Relaxed structures: Hf2GeSiO8

In Hf2GeSiO8, one Hf atom in 4 (site 1 of 2) was replaced by Zr, Nb or Bi. All runs used one cell of 24 atoms, in which the atoms and the lattice relaxed.

Zr substituting for Hf (site 1 of 2) in Hf2GeSiO8 (I-4), 1 in 4, relaxed in PBEsol (VASP):
24
Lattice="2.3926 2.3925 -5.2151 -2.3926 -2.3925 -5.2151 -4.7853 4.7851 0" pbc="T T T"
O -1.316 0.803 -9.563
O -3.469 3.982 -9.563
Hf -2.39 0 -7.823
Hf -2.396 4.785 -7.823
O -0.792 1.177 -6.997
O -3.993 3.608 -6.997
O -1.584 -1.064 -6.069
O -3.193 1.074 -6.081
O -1.592 3.711 -6.081
O -3.201 5.849 -6.069
Hf 0 0 -5.215
Ge -2.393 2.393 -5.21
O -1.062 1.587 -4.363
O -3.724 3.198 -4.363
O -1.176 -0.796 -3.436
O -3.594 0.806 -3.428
O -1.191 3.979 -3.428
O -3.61 5.581 -3.436
Si -2.388 -0.004 -2.608
Si -2.397 4.79 -2.608
O -1.583 1.203 -1.784
O -3.202 3.582 -1.784
Ge 0 0 -0.005
Zr -2.393 2.393 -0.001

Nb substituting for Hf (site 1 of 2) in Hf2GeSiO8 (I-4), 1 in 4, spin-polarized, relaxed in PBEsol (VASP):
24
Lattice="2.39 2.3906 -5.1703 -2.39 -2.3906 -5.1703 -4.7771 4.7784 0" pbc="T T T"
Ge 0 0 -10.323
O -1.341 0.792 -9.478
O -3.436 3.987 -9.478
Si -4.763 2.389 -7.754
Si -0.014 2.39 -7.754
O -0.797 1.175 -6.928
O -3.98 3.603 -6.928
O -1.588 -1.07 -6.016
O -3.191 1.06 -6.044
O -1.586 3.719 -6.044
O -3.19 5.848 -6.016
Hf 0 0 -5.167
Ge -2.389 2.389 -5.189
O -1.077 1.58 -4.314
O -3.7 3.199 -4.314
O -1.178 -0.787 -3.397
O -3.616 0.775 -3.436
O -1.161 4.003 -3.436
O -3.599 5.565 -3.397
Hf -4.775 2.394 -2.585
Hf -0.002 2.384 -2.585
O -1.622 1.225 -1.75
O -3.155 3.554 -1.75
Nb -2.389 2.389 -0.004

Bi substituting for Hf (site 1 of 2) in Hf2GeSiO8 (I-4), 1 in 4, spin-polarized, relaxed in PBEsol (VASP):
24
Lattice="2.4113 2.4062 -5.302 -2.4113 -2.4062 -5.302 -4.8275 4.8172 0" pbc="T T T"
O -1.257 0.766 -9.652
O -3.57 4.051 -9.652
Hf -2.386 -0.007 -7.952
Si -4.845 2.437 -7.958
Si 0.018 2.38 -7.958
Hf -2.441 4.824 -7.952
O -0.766 1.162 -7.129
O -4.062 3.655 -7.129
O -3.155 1.137 -6.246
O -1.673 3.68 -6.246
O -1.605 -1.044 -6.147
O -3.223 5.861 -6.147
Hf 0 0 -5.299
Ge -2.414 2.409 -5.254
O -1.035 1.619 -4.462
O -3.793 3.199 -4.462
O -1.162 -0.785 -3.489
O -3.665 5.603 -3.489
O -3.564 0.869 -3.441
O -1.264 3.948 -3.441
O -1.525 1.149 -1.845
O -3.302 3.668 -1.845
Ge 0 0 -0.043
Bi -2.414 2.409 -0.011
